Relaxed structures: Cd2HgZnS4

In Cd2HgZnS4, every Zn atom was replaced by Be, Mg or Sn. Each began in the structure of Cd2HgZnS4, and the atoms and the lattice relaxed within its symmetry.

Cd2HgZnS4 (Pmm2), relaxed in PBEsol+D3(BJ)+U (VASP):
{"group": "Pmm2", "cell": {"a": 3.976, "b": 8.005, "c": 5.681}, "sites": [["Cd", "2g", 0, 0.2369, 0.999], ["Hg", "1d", 0.5, 0.5, 0.4934], ["S", "1a", 0, 0, 0.7117], ["S", "1b", 0, 0.5, 0.7668], ["S", "2h", 0.5, 0.231, 0.2644], ["Zn", "1c", 0.5, 0, 0.5012]]}

Cd2HgZnS4 (Pmm2), relaxed in r2SCAN+SOC (our DFT code):
{"group": "Pmm2", "cell": {"a": 4.051, "b": 8.152, "c": 5.777}, "sites": [["Cd", "2g", 0, 0.2389, 0.9991], ["Hg", "1d", 0.5, 0.5, 0.4944], ["S", "1a", 0, 0, 0.7163], ["S", "1b", 0, 0.5, 0.7639], ["S", "2h", 0.5, 0.2331, 0.2633], ["Zn", "1c", 0.5, 0, 0.5004]]}

Cd2HgZnS4 (Pmm2), relaxed in r2SCAN0+SOC (our DFT code):
{"group": "Pmm2", "cell": {"a": 4.042, "b": 8.12, "c": 5.762}, "sites": [["Cd", "2g", 0, 0.2398, 0.9994], ["Hg", "1d", 0.5, 0.5, 0.4951], ["S", "1a", 0, 0, 0.7181], ["S", "1b", 0, 0.5, 0.7617], ["S", "2h", 0.5, 0.2345, 0.2629], ["Zn", "1c", 0.5, 0, 0.5005]]}

Cd2HgZnS4 (Pmm2), relaxed in WC (SIESTA):
{"group": "Pmm2", "cell": {"a": 4.048, "b": 8.128, "c": 5.749}, "sites": [["Cd", "2g", 0, 0.2383, 0.9994], ["Hg", "1d", 0.5, 0.5, 0.4965], ["S", "1a", 0, 0, 0.717], ["S", "1b", 0, 0.5, 0.7658], ["S", "2h", 0.5, 0.2339, 0.261], ["Zn", "1c", 0.5, 0, 0.4999]]}

Cd2HgBeS4 (Pmm2), relaxed in HSE06 (our DFT code):
{"group": "Pmm2", "cell": {"a": 3.925, "b": 7.95, "c": 5.705}, "sites": [["Be", "1c", 0.5, 0, 0.4909], ["Cd", "2g", 0, 0.2263, 0.9977], ["Hg", "1d", 0.5, 0.5, 0.494], ["S", "1a", 0, 0, 0.6846], ["S", "1b", 0, 0.5, 0.7783], ["S", "2h", 0.5, 0.2171, 0.2784]]}

Cd2HgBeS4 (Pmm2), relaxed in r2SCAN (our DFT code):
{"group": "Pmm2", "cell": {"a": 3.914, "b": 7.963, "c": 5.71}, "sites": [["Be", "1c", 0.5, 0, 0.4919], ["Cd", "2g", 0, 0.2262, 0.9972], ["Hg", "1d", 0.5, 0.5, 0.491], ["S", "1a", 0, 0, 0.6852], ["S", "1b", 0, 0.5, 0.7802], ["S", "2h", 0.5, 0.2166, 0.2786]]}

Cd2HgBeS4 (Pmm2), relaxed in r2SCAN+SOC (our DFT code):
{"group": "Pmm2", "cell": {"a": 3.911, "b": 7.946, "c": 5.708}, "sites": [["Be", "1c", 0.5, 0, 0.4923], ["Cd", "2g", 0, 0.2266, 0.9974], ["Hg", "1d", 0.5, 0.5, 0.4912], ["S", "1a", 0, 0, 0.6855], ["S", "1b", 0, 0.5, 0.7783], ["S", "2h", 0.5, 0.2172, 0.2789]]}

Cd2HgBeS4 (Pmm2), relaxed in r2SCAN0+SOC (our DFT code):
{"group": "Pmm2", "cell": {"a": 3.902, "b": 7.909, "c": 5.688}, "sites": [["Be", "1c", 0.5, 0, 0.4924], ["Cd", "2g", 0, 0.2273, 0.9977], ["Hg", "1d", 0.5, 0.5, 0.4918], ["S", "1a", 0, 0, 0.6866], ["S", "1b", 0, 0.5, 0.7762], ["S", "2h", 0.5, 0.2181, 0.2788]]}

Cd2HgMgS4 (Pmm2), relaxed in PBEsol (our DFT code):
{"group": "Pmm2", "cell": {"a": 4.107, "b": 8.171, "c": 5.788}, "sites": [["Cd", "2g", 0, 0.2453, 0.0006], ["Hg", "1d", 0.5, 0.5, 0.4975], ["Mg", "1c", 0.5, 0, 0.5038], ["S", "1a", 0, 0, 0.7352], ["S", "1b", 0, 0.5, 0.7565], ["S", "2h", 0.5, 0.2417, 0.2529]]}

Cd2HgMgS4 (Pmm2), relaxed in r2SCAN (our DFT code):
{"group": "Pmm2", "cell": {"a": 4.131, "b": 8.237, "c": 5.833}, "sites": [["Cd", "2g", 0, 0.2447, 0.0004], ["Hg", "1d", 0.5, 0.5, 0.4957], ["Mg", "1c", 0.5, 0, 0.5042], ["S", "1a", 0, 0, 0.7327], ["S", "1b", 0, 0.5, 0.7576], ["S", "2h", 0.5, 0.2398, 0.2545]]}

Cd2HgMgS4 (Pmm2), relaxed in r2SCAN+SOC (our DFT code):
{"group": "Pmm2", "cell": {"a": 4.128, "b": 8.226, "c": 5.827}, "sites": [["Cd", "2g", 0, 0.2452, 0.0004], ["Hg", "1d", 0.5, 0.5, 0.496], ["Mg", "1c", 0.5, 0, 0.5042], ["S", "1a", 0, 0, 0.7331], ["S", "1b", 0, 0.5, 0.7559], ["S", "2h", 0.5, 0.2405, 0.2549]]}

Cd2HgMgS4 (Pmm2), relaxed in r2SCAN0+SOC (our DFT code):
{"group": "Pmm2", "cell": {"a": 4.111, "b": 8.192, "c": 5.809}, "sites": [["Cd", "2g", 0, 0.2455, 0.0004], ["Hg", "1d", 0.5, 0.5, 0.4964], ["Mg", "1c", 0.5, 0, 0.5038], ["S", "1a", 0, 0, 0.7337], ["S", "1b", 0, 0.5, 0.7545], ["S", "2h", 0.5, 0.2413, 0.2553]]}

Cd2HgSnS4 (Pmm2), unstable to distortion according to a learned potential, relaxed in PBEsol (our DFT code):
{"group": "Pmm2", "cell": {"a": 4.17, "b": 8.57, "c": 5.99}, "sites": [["Cd", "2g", 0, 0.2638, 0.998], ["Hg", "1d", 0.5, 0.5, 0.4958], ["S", "1a", 0, 0, 0.7956], ["S", "1b", 0, 0.5, 0.7426], ["S", "2h", 0.5, 0.2666, 0.2347], ["Sn", "1c", 0.5, 0, 0.5007]]}

Cd2HgSnS4 (Pmm2), unstable to distortion according to a learned potential, relaxed in r2SCAN (our DFT code):
{"group": "Pmm2", "cell": {"a": 4.2, "b": 8.681, "c": 6.033}, "sites": [["Cd", "2g", 0, 0.2643, 0.9978], ["Hg", "1d", 0.5, 0.5, 0.4943], ["S", "1a", 0, 0, 0.7958], ["S", "1b", 0, 0.5, 0.7429], ["S", "2h", 0.5, 0.2668, 0.235], ["Sn", "1c", 0.5, 0, 0.5014]]}

Cd2HgSnS4 (Pmm2), unstable to distortion according to a learned potential, relaxed in PBEsol+D3(BJ)+U (VASP):
{"group": "Pmm2", "cell": {"a": 4.133, "b": 8.503, "c": 5.947}, "sites": [["Cd", "2g", 0, 0.2636, 0.9974], ["Hg", "1d", 0.5, 0.5, 0.496], ["S", "1a", 0, 0, 0.7958], ["S", "1b", 0, 0.5, 0.7429], ["S", "2h", 0.5, 0.2661, 0.2353], ["Sn", "1c", 0.5, 0, 0.4998]]}

Cd2HgSnS4 (Pmm2), unstable to distortion according to a learned potential, relaxed in r2SCAN+SOC (our DFT code):
{"group": "Pmm2", "cell": {"a": 4.194, "b": 8.69, "c": 6.014}, "sites": [["Cd", "2g", 0, 0.2648, 0.9977], ["Hg", "1d", 0.5, 0.5, 0.4942], ["S", "1a", 0, 0, 0.7964], ["S", "1b", 0, 0.5, 0.7415], ["S", "2h", 0.5, 0.2677, 0.2357], ["Sn", "1c", 0.5, 0, 0.501]]}

Cd2HgSnS4 (Pmm2), unstable to distortion according to a learned potential, relaxed in r2SCAN0+SOC (our DFT code):
{"group": "Pmm2", "cell": {"a": 4.168, "b": 8.695, "c": 5.984}, "sites": [["Cd", "2g", 0, 0.2657, 0.9975], ["Hg", "1d", 0.5, 0.5, 0.4935], ["S", "1a", 0, 0, 0.7973], ["S", "1b", 0, 0.5, 0.7404], ["S", "2h", 0.5, 0.2692, 0.2363], ["Sn", "1c", 0.5, 0, 0.5012]]}

Cd2HgSnS4 (Pmm2), unstable to distortion according to a learned potential, relaxed in WC (SIESTA):
{"group": "Pmm2", "cell": {"a": 4.195, "b": 8.602, "c": 6.02}, "sites": [["Cd", "2g", 0, 0.2639, 0.9982], ["Hg", "1d", 0.5, 0.5, 0.4968], ["S", "1a", 0, 0, 0.7971], ["S", "1b", 0, 0.5, 0.7424], ["S", "2h", 0.5, 0.267, 0.2339], ["Sn", "1c", 0.5, 0, 0.4996]]}

Cd2HgSnS4 (Pmm2), held on the lattice of Cd2HgZnS4, relaxed in HSE06 (our DFT code):
{"group": "Pmm2", "cell": {"a": 4.071, "b": 8.172, "c": 5.792}, "sites": [["Cd", "2g", 0, 0.2638, 0.9996], ["Hg", "1d", 0.5, 0.5, 0.5019], ["S", "1a", 0, 0, 0.795], ["S", "1b", 0, 0.5, 0.7387], ["S", "2h", 0.5, 0.2668, 0.2324], ["Sn", "1c", 0.5, 0, 0.5003]]}

Cd2HgSnS4 (Pmm2), held on the lattice of Cd2HgZnS4, relaxed in PBEsol (our DFT code):
{"group": "Pmm2", "cell": {"a": 4.024, "b": 8.089, "c": 5.733}, "sites": [["Cd", "2g", 0, 0.2634, 0.9991], ["Hg", "1d", 0.5, 0.5, 0.5026], ["S", "1a", 0, 0, 0.7955], ["S", "1b", 0, 0.5, 0.7404], ["S", "2h", 0.5, 0.2665, 0.2322], ["Sn", "1c", 0.5, 0, 0.4989]]}

Cd2HgSnS4 (Pmm2), held on the lattice of Cd2HgZnS4, relaxed in r2SCAN (our DFT code):
{"group": "Pmm2", "cell": {"a": 4.054, "b": 8.165, "c": 5.782}, "sites": [["Cd", "2g", 0, 0.2636, 0.999], ["Hg", "1d", 0.5, 0.5, 0.5018], ["S", "1a", 0, 0, 0.7958], ["S", "1b", 0, 0.5, 0.74], ["S", "2h", 0.5, 0.2664, 0.2325], ["Sn", "1c", 0.5, 0, 0.4995]]}

Cd2HgSnS4 (Pmm2), held on the lattice of Cd2HgZnS4, relaxed in r2SCAN+SOC (our DFT code):
{"group": "Pmm2", "cell": {"a": 4.051, "b": 8.152, "c": 5.777}, "sites": [["Cd", "2g", 0, 0.264, 0.9991], ["Hg", "1d", 0.5, 0.5, 0.5026], ["S", "1a", 0, 0, 0.7958], ["S", "1b", 0, 0.5, 0.7386], ["S", "2h", 0.5, 0.2673, 0.2327], ["Sn", "1c", 0.5, 0, 0.4992]]}

Cd2HgSnS4 (Pmm2), held on the lattice of Cd2HgZnS4, relaxed in r2SCAN0+SOC (our DFT code):
{"group": "Pmm2", "cell": {"a": 4.042, "b": 8.12, "c": 5.762}, "sites": [["Cd", "2g", 0, 0.2643, 0.9995], ["Hg", "1d", 0.5, 0.5, 0.5035], ["S", "1a", 0, 0, 0.7959], ["S", "1b", 0, 0.5, 0.7374], ["S", "2h", 0.5, 0.2685, 0.2325], ["Sn", "1c", 0.5, 0, 0.4992]]}
